Relaxed structures: WRh3

In WRh3, one W atom in 6 was replaced by Ni or Ir. All runs used one cell of 24 atoms, in which the atoms and the lattice relaxed.

Ni substituting for W in WRh3 (P63/mmc), 1 in 6, spin-polarized, relaxed in r2SCAN:
{"group": "R32", "cell": {"a": 9.432, "c": 13.013}, "sites": [["Ni", "3a", 0, 0, 0], ["Rh", "9d", 0, 0.5013, 0], ["Rh", "9e", 0, 0.8333, 0.5], ["Rh", "18f", 0.0018, 0.835, 0.1668], ["Rh", "18f", 0.0018, 0.501, 0.3345], ["W", "6c", 0, 0, 0.3314], ["W", "9e", 0, 0.3332, 0.5]]}

Ni substituting for W in WRh3 (P63/mmc), 1 in 6, spin-polarized, relaxed in PBEsol:
{"group": "R32", "cell": {"a": 9.387, "c": 12.948}, "sites": [["Ni", "3b", 0, 0, 0.5], ["Rh", "9d", 0, 0.8327, 0], ["Rh", "9e", 0, 0.5012, 0.5], ["Rh", "18f", 0.001, 0.5008, 0.8341], ["Rh", "18f", 0.0012, 0.8351, 0.6667], ["W", "6c", 0, 0, 0.1678], ["W", "9d", 0, 0.3332, 0]]}

Ni substituting for W in WRh3 (P63/mmc), 1 in 6, spin-polarized, relaxed in r2SCAN+rVV10:
{"group": "R32", "cell": {"a": 9.404, "c": 12.983}, "sites": [["Ni", "3a", 0, 0, 0], ["Rh", "9d", 0, 0.5013, 0], ["Rh", "9e", 0, 0.8332, 0.5], ["Rh", "18f", 0.0016, 0.501, 0.3344], ["Rh", "18f", 0.0016, 0.8349, 0.1667], ["W", "6c", 0, 0, 0.3315], ["W", "9e", 0, 0.3332, 0.5]]}

Ni substituting for W in WRh3 (P63/mmc), 1 in 6, spin-polarized, relaxed in HSE06:
{"group": "R32", "cell": {"a": 9.383, "c": 12.984}, "sites": [["Ni", "3b", 0, 0, 0.5], ["Rh", "9d", 0, 0.8332, 0], ["Rh", "9e", 0, 0.5016, 0.5], ["Rh", "18f", 0.0019, 0.8336, 0.6679], ["Rh", "18f", 0.0026, 0.5017, 0.8343], ["W", "6c", 0, 0, 0.1691], ["W", "9d", 0, 0.3334, 0]]}

Ir substituting for W in WRh3 (P63/mmc), 1 in 6, relaxed in r2SCAN:
{"group": "R32", "cell": {"a": 9.462, "c": 13.024}, "sites": [["Ir", "3b", 0, 0, 0.5], ["Rh", "9d", 0, 0.8332, 0], ["Rh", "9e", 0, 0.5003, 0.5], ["Rh", "18f", 0.0017, 0.8365, 0.6673], ["Rh", "18f", 0.002, 0.501, 0.8343], ["W", "6c", 0, 0, 0.1658], ["W", "9d", 0, 0.3323, 0]]}

Ir substituting for W in WRh3 (P63/mmc), 1 in 6, relaxed in PBEsol:
{"group": "R32", "cell": {"a": 9.418, "c": 12.974}, "sites": [["Ir", "3b", 0, 0, 0.5], ["Rh", "9d", 0, 0.8329, 0], ["Rh", "9e", 0, 0.5005, 0.5], ["Rh", "18f", 0.0013, 0.836, 0.6673], ["Rh", "18f", 0.0016, 0.501, 0.8341], ["W", "6c", 0, 0, 0.1658], ["W", "9d", 0, 0.3324, 0]]}

Ir substituting for W in WRh3 (P63/mmc), 1 in 6, relaxed in r2SCAN+rVV10:
{"group": "R32", "cell": {"a": 9.435, "c": 12.995}, "sites": [["Ir", "3b", 0, 0, 0.5], ["Rh", "9d", 0, 0.8331, 0], ["Rh", "9e", 0, 0.5004, 0.5], ["Rh", "18f", 0.0015, 0.8363, 0.6673], ["Rh", "18f", 0.0018, 0.5011, 0.8343], ["W", "6c", 0, 0, 0.1658], ["W", "9d", 0, 0.3324, 0]]}

Ir substituting for W in WRh3 (P63/mmc), 1 in 6, relaxed in HSE06:
{"group": "R32", "cell": {"a": 9.416, "c": 12.946}, "sites": [["Ir", "3a", 0, 0, 0], ["Rh", "9d", 0, 0.5006, 0], ["Rh", "9e", 0, 0.8334, 0.5], ["Rh", "18f", 0.0023, 0.8374, 0.1674], ["Rh", "18f", 0.0026, 0.5016, 0.3346], ["W", "6c", 0, 0, 0.334], ["W", "9e", 0, 0.3323, 0.5]]}
